Relaxed structures: SnS2

A uniaxial stress strained SnS2 along [11-20]. Positive strain is tensile. The atoms and the rest of the lattice relaxed, so that the only stress is the imposed one.

SnS2 (P-3m1), +0.8% uniaxial strain along [11-20], relaxed in r2SCAN+D3(BJ) (VASP):
{"group": "C2/m", "cell": {"a": 6.324, "b": 3.688, "c": 5.931, "beta": 90.05}, "sites": [["S", "4i", 0.1667, 0.5, 0.2459], ["Sn", "2a", 0, 0, 0]]}

SnS2 (P-3m1), +0.8% uniaxial strain along [11-20], relaxed in rev-vdW-DF2 (VASP):
{"group": "C2/m", "cell": {"a": 6.375, "b": 3.717, "c": 5.846, "beta": 90.06}, "sites": [["S", "4i", 0.1668, 0.5, 0.2531], ["Sn", "2a", 0, 0, 0]]}

SnS2 (P-3m1), +0.8% uniaxial strain along [11-20], relaxed in HSE06+D3(BJ) (VASP):
{"group": "C2/m", "cell": {"a": 6.261, "b": 3.651, "c": 5.71, "beta": 90.07}, "sites": [["S", "4i", 0.1668, 0.5, 0.2533], ["Sn", "2a", 0, 0, 0]]}

SnS2 (P-3m1), +1.6% uniaxial strain along [11-20], relaxed in r2SCAN+D3(BJ) (VASP):
{"group": "C2/m", "cell": {"a": 6.312, "b": 3.717, "c": 5.916, "beta": 90.09}, "sites": [["S", "4i", 0.1668, 0.5, 0.2458], ["Sn", "2a", 0, 0, 0]]}

SnS2 (P-3m1), +1.6% uniaxial strain along [11-20], relaxed in rev-vdW-DF2 (VASP):
{"group": "C2/m", "cell": {"a": 6.363, "b": 3.746, "c": 5.827, "beta": 90.1}, "sites": [["S", "4i", 0.1668, 0.5, 0.2532], ["Sn", "2a", 0, 0, 0]]}

SnS2 (P-3m1), +1.6% uniaxial strain along [11-20], relaxed in r2SCAN+rVV10 (VASP):
{"group": "C2/m", "cell": {"a": 6.309, "b": 3.716, "c": 5.936, "beta": 90.11}, "sites": [["S", "4i", 0.1669, 0.5, 0.2455], ["Sn", "2a", 0, 0, 0]]}

SnS2 (P-3m1), +1.6% uniaxial strain along [11-20], relaxed in HSE06+D3(BJ) (VASP):
{"group": "C2/m", "cell": {"a": 6.249, "b": 3.68, "c": 5.696, "beta": 90.13}, "sites": [["S", "4i", 0.1669, 0.5, 0.2532], ["Sn", "2a", 0, 0, 0]]}

SnS2 (P-3m1), +2.4% uniaxial strain along [11-20], relaxed in r2SCAN+D3(BJ) (VASP):
{"group": "C2/m", "cell": {"a": 6.299, "b": 3.746, "c": 5.901, "beta": 90.12}, "sites": [["S", "4i", 0.1669, 0.5, 0.2458], ["Sn", "2a", 0, 0, 0]]}

SnS2 (P-3m1), +2.4% uniaxial strain along [11-20], relaxed in rev-vdW-DF2 (VASP):
{"group": "C2/m", "cell": {"a": 6.351, "b": 3.776, "c": 5.809, "beta": 90.12}, "sites": [["S", "4i", 0.1668, 0.5, 0.2534], ["Sn", "2a", 0, 0, 0]]}

SnS2 (P-3m1), +2.4% uniaxial strain along [11-20], relaxed in HSE06+D3(BJ) (VASP):
{"group": "C2/m", "cell": {"a": 6.237, "b": 3.709, "c": 5.681, "beta": 90.18}, "sites": [["S", "4i", 0.167, 0.5, 0.2532], ["Sn", "2a", 0, 0, 0]]}

SnS2 (P-3m1), +2.4% uniaxial strain along [11-20], other dimensions held, relaxed in r2SCAN+D3(BJ) (VASP):
{"group": "C2/m", "cell": {"a": 6.336, "b": 3.746, "c": 5.945, "beta": 90.0}, "sites": [["S", "4i", 0.1666, 0.5, 0.7564], ["Sn", "2a", 0, 0, 0]]}

SnS2 (P-3m1), +2.4% uniaxial strain along [11-20], other dimensions held, relaxed in rev-vdW-DF2 (VASP):
{"group": "C2/m", "cell": {"a": 6.386, "b": 3.776, "c": 5.862, "beta": 90.0}, "sites": [["S", "4i", 0.1665, 0.5, 0.7492], ["Sn", "2a", 0, 0, 0]]}

SnS2 (P-3m1), +2.4% uniaxial strain along [11-20], other dimensions held, relaxed in HSE06+D3(BJ) (VASP):
{"group": "C2/m", "cell": {"a": 6.273, "b": 3.709, "c": 5.726, "beta": 90.0}, "sites": [["S", "4i", 0.1665, 0.5, 0.7492], ["Sn", "2a", 0, 0, 0]]}
